Monoclinic La3V5SnO14 from first principles

The starting structure is that of La3Ga5SnO14 (P321), with Ga replaced by V.

VASP relaxed the atoms and the lattice in PBE+U, with PBE PAW potentials (O, V_pv, Sn_d, La), a 520 eV cutoff, Gaussian smearing of 0.05 eV, U = 3.25 eV on V d and 3×3×4 k-points along the computed cell's own vectors. r2SCAN was run once at that geometry, with no U, from the same starting spins. The spins are collinear and spin–orbit coupling is left out, so no moment has an orbital part. An atom's moment is the part within a sphere round it, so the atoms' moments needn't add up to the cell's. In a test, such moments on V to Ni lay typically 0.2 to 0.4 μB from measured ordered moments. In a test, a search of spin orders like the one below ended with antiparallel spins for three in four known antiferromagnets, and with parallel ones for seven in eight ferromagnets.

Computing times, on virtual CPUs of a shared server
Method | k-points | Work | Runs | Total CPU time
PBE+U (VASP) | 3×3×4 | 1 cell of 23 atoms, relaxed | 14 | 8 h
r2SCAN (VASP) | 3×3×4 | 1 cell of 23 atoms, fixed geometry | 1 | 75 min
A total includes any relaxation, mostly from another method's geometry, and further runs for band edges, spin states, other properties or references, whose cells and meshes can differ.

The PBE+U formation energy is against the pure elements, each relaxed by the same method but with no U on V. It includes the fitted corrections of Wang et al. (2021) that the Materials Project uses: −0.687 eV for each O and −1.700 eV for each V. In a test on known compounds, such values lay typically 0.05 eV per atom from measured enthalpies, and over 0.18 in one case of ten. It doesn't show whether the crystal is stable against other compounds.

The crystal is monoclinic, C2 (No. 5), with a = 14.761 Å, b = 8.146 Å, c = 5.409 Å, β = 92.5°. These and the sites are of the conventional cell, and the computed one has 23 atoms.

Element | Site | Position | Spin moment in PBE+U (μB) | Spin moment in r2SCAN (μB)
O | 4c | 0.0828, 0.1293, 0.2474 | −0.01 | −0.01
O | 4c | 0.0446, 0.7968, 0.2317 | 0.01 | 0.01
O | 4c | 0.0961, 0.0533, 0.7381 | 0.00 | 0.00
O | 4c | 0.0653, 0.3899, 0.6963 | 0.00 | 0.00
O | 4c | 0.3321, 0.2189, 0.3148 | 0.00 | 0.00
O | 4c | 0.2648, 0.4187, 0.7199 | 0.01 | 0.02
O | 4c | 0.1694, 0.4918, 0.1835 | −0.01 | 0.00
V | 4c | 0.3402, 0.0068, 0.4687 | 1.84 | 1.74
V | 2b | 0, 0.2139, 1/2 | 1.88 | 1.82
V | 4c | 0.3736, 0.4031, 0.5311 | −1.84 | −1.75
Sn | 2a | 0, 0.9876, 0 | −0.02 | −0.02
La | 2a | 0, 0.5555, 0 | 0.02 | 0.02
La | 4c | 0.2134, 0.2129, 0.0051 | 0.00 | 0.01

Property | Method and value
Net spin moment of the 23-atom cell | PBE+U gives 2.00 μB, r2SCAN gives 1.99 μB
Formation energy | PBE+U gives −2.867 eV/atom
Volume | PBE+U gives 14.13 Å³ per atom

In PBE+U the state given has antiparallel spins that don't cancel, and a gap at the computed k-points. Its spins started with sizes of 3 μB on V. The crystal was first relaxed from a start with parallel spins, and two other patterns of signs were then tried at that geometry. The lower lay 6 meV per atom of V below the first state, so it was relaxed in its turn and is the one given. The first had parallel spins, with a net moment of 10.00 μB for this cell. So small a difference leaves the true order open. The relaxation kept the symmetry of the atoms and their starting spins. Any distortions of under 0.02 Å were then averaged out. The crystal started in the space group P321 and ended in C2. That change may belong to this one state at 0 K, and need not be seen in a sample.